Relaxed structures: Fe6Nb6SO23

A second S atom was put on O sites at different distances from the first, in S-doped FeNbO4. All runs used one cell of 36 atoms, in which the atoms and the lattice relaxed.

Fe6Nb6SO23 (P1), spin-polarized, not the ground state, relaxed in PBEsol:
36
Lattice="-2.0286 -3.811 6.4573 4.2583 1.9073 6.4435 -6.2924 5.7243 0.018" pbc="T T T"
O -2.317 1.924 1.943
O -3.922 3.87 2.332
Fe -4.402 5.728 2.262
O -0.132 0.02 2.503
O -4.381 1.905 4.115
O -1.942 3.79 4.088
O -2.008 -0.004 4.152
O -4.357 5.746 4.194
Fe -3.885 -0.006 4.502
O -5.999 3.833 4.505
Fe -3.827 3.792 4.476
O 0.274 1.895 4.589
Nb -0.208 0.002 4.709
Nb -0.148 3.811 4.681
O -3.78 0.026 6.406
O 2.607 1.92 6.421
O -3.76 3.793 6.372
O -0.325 -0.054 6.524
O -0.297 3.899 6.49
S -6.907 1.835 6.672
Nb -3.868 0.012 8.223
Nb 2.381 1.91 8.238
Nb -3.922 3.815 8.177
Fe -0.189 -0.017 8.426
O 1.946 -0.009 8.365
Fe -0.148 3.837 8.382
O -4.21 1.914 8.453
O 0.318 -1.95 8.717
O 0.339 1.905 8.683
O -2.081 -0.058 8.806
O -2.089 3.874 8.752
O -4.001 3.854 10.451
O -0.132 -0.006 10.638
O -1.768 1.908 10.861
Nb -2.166 3.833 10.888
Fe 0.436 -1.869 10.986

Fe3Nb3SO11 (P1), close pair, spin-polarized, not the ground state, relaxed in PBEsol:
36
Lattice="-1.9051 -3.7962 6.3856 4.4957 1.8647 6.5056 -6.5198 5.7936 -0.1195" pbc="T T T"
S 0.255 0.977 1.46
O -2.349 1.941 1.914
Fe -4.256 5.781 2.162
O -3.896 3.82 2.286
O -1.816 -0.019 3.982
O -4.49 1.872 4.069
O -1.978 3.793 4.127
O -4.634 5.743 4.082
Fe -3.766 0.028 4.406
O 0.258 1.881 4.429
Fe -3.906 3.786 4.365
O -6.215 3.801 4.553
Nb -0.189 3.785 4.742
Nb -0.108 -0.011 4.792
O -3.633 0.062 6.318
O 2.417 1.837 6.285
O -3.74 3.862 6.267
O -0.284 0.048 6.561
S -7.357 1.402 6.628
O -0.264 3.707 6.55
Nb -3.788 0.032 8.132
Nb 2.474 1.847 8.068
Nb -3.759 3.923 8.063
O -4.194 1.969 8.321
O 2.888 0.039 8.411
Fe 0.06 3.788 8.436
Fe -0.171 -0.019 8.499
O 0.82 -1.708 8.639
O 0.609 1.781 8.676
O -2.02 0.083 8.806
O -1.936 3.684 8.768
O -3.944 3.906 10.381
O -0.032 0.069 10.631
Fe 0.596 -1.843 10.748
Nb -2.11 3.803 10.774
O -1.772 1.935 11.063

Fe3Nb3SO11 (P1), middle pair, spin-polarized, not the ground state, relaxed in PBEsol:
36
Lattice="-1.9505 -4.0166 6.3274 4.2277 2.046 6.3758 -6.2557 6.1489 0.0209" pbc="T T T"
O -2.174 1.892 1.925
O -3.794 3.824 2.337
O -0.036 0.15 2.412
O -1.909 0.044 4.073
O -4.366 2.024 4.142
O -1.924 3.953 4.076
O -4.383 6.126 4.081
Fe -3.833 4.109 4.334
Fe -3.842 0.058 4.375
Nb -6.338 2.269 4.441
O 0.285 2.072 4.49
Nb -0.097 0.207 4.625
O -6.016 4.1 4.563
Nb -0.126 4.228 4.612
O -3.711 4.349 6.247
O -3.731 -0.106 6.274
O 2.552 2.048 6.307
O -0.186 0.079 6.436
O -0.216 4.119 6.436
S -6.81 1.455 6.567
Nb -3.846 4.465 8.042
Nb -3.814 -0.269 8.078
Nb 2.413 2.051 8.112
Fe -0.163 0.131 8.322
O 2.031 0.154 8.332
S -4.252 2.116 8.323
Fe -0.143 4.02 8.313
Fe -6.386 2.421 8.443
O 0.377 -1.828 8.53
O 0.377 2.083 8.603
O -2.026 -0.007 8.663
O -2.052 4.203 8.664
O -3.958 4.312 10.317
O -0.078 0.099 10.468
Fe 0.423 -1.824 10.732
O -1.814 2.065 10.666

Fe3Nb3SO11 (P1), far pair, spin-polarized, not the ground state, relaxed in PBEsol:
36
Lattice="-2.029 -3.8118 6.6737 4.2259 1.9017 6.6453 -6.2477 5.7054 0.0205" pbc="T T T"
O -2.297 1.928 1.929
Fe -4.467 5.75 2.303
O -3.926 3.769 2.456
O -0.149 0.063 2.6
O -1.855 3.776 4.096
O -4.313 1.904 4.241
O -2.03 0.042 4.285
Fe -3.831 3.773 4.366
O -4.342 5.665 4.368
Nb -6.356 1.908 4.635
O -6.077 3.815 4.557
O 0.299 1.884 4.727
Fe -3.847 -0.003 4.822
Nb -0.232 -0.009 4.835
Nb -0.119 3.805 4.853
S -3.525 3.694 6.459
O 2.577 1.852 6.65
O -0.328 -0.088 6.666
O -3.731 0.099 6.704
O -0.354 3.882 6.665
S -6.845 1.865 6.831
Nb -3.826 0.008 8.535
Fe -0.202 0.012 8.543
Nb 2.352 1.914 8.456
Fe -0.209 3.766 8.567
O 1.956 0.007 8.676
Nb -3.959 3.79 8.701
O -4.337 1.872 8.792
O 0.318 1.893 8.836
O 0.29 -1.848 9.112
O -2.023 -0.014 9.074
O -2.087 3.778 9.13
O -4.003 3.768 10.814
O -0.114 0.004 11.169
O -1.709 1.893 11.253
Fe 0.383 -1.904 11.407

FeNbO4 (C2/m), spin-polarized, relaxed in PBEsol:
{"group": "C2/m", "cell": {"a": 12.551, "b": 3.829, "c": 6.656, "beta": 107.32}, "sites": [["Fe", "4i", 0.1948, 0, 0.8065], ["Nb", "4i", 0.1043, 0, 0.2257], ["O", "4i", 0.0541, 0, 0.8666], ["O", "4i", 0.1329, 0.5, 0.2012], ["O", "4i", 0.1373, 0, 0.5111], ["O", "4i", 0.2455, 0.5, 0.8525]]}
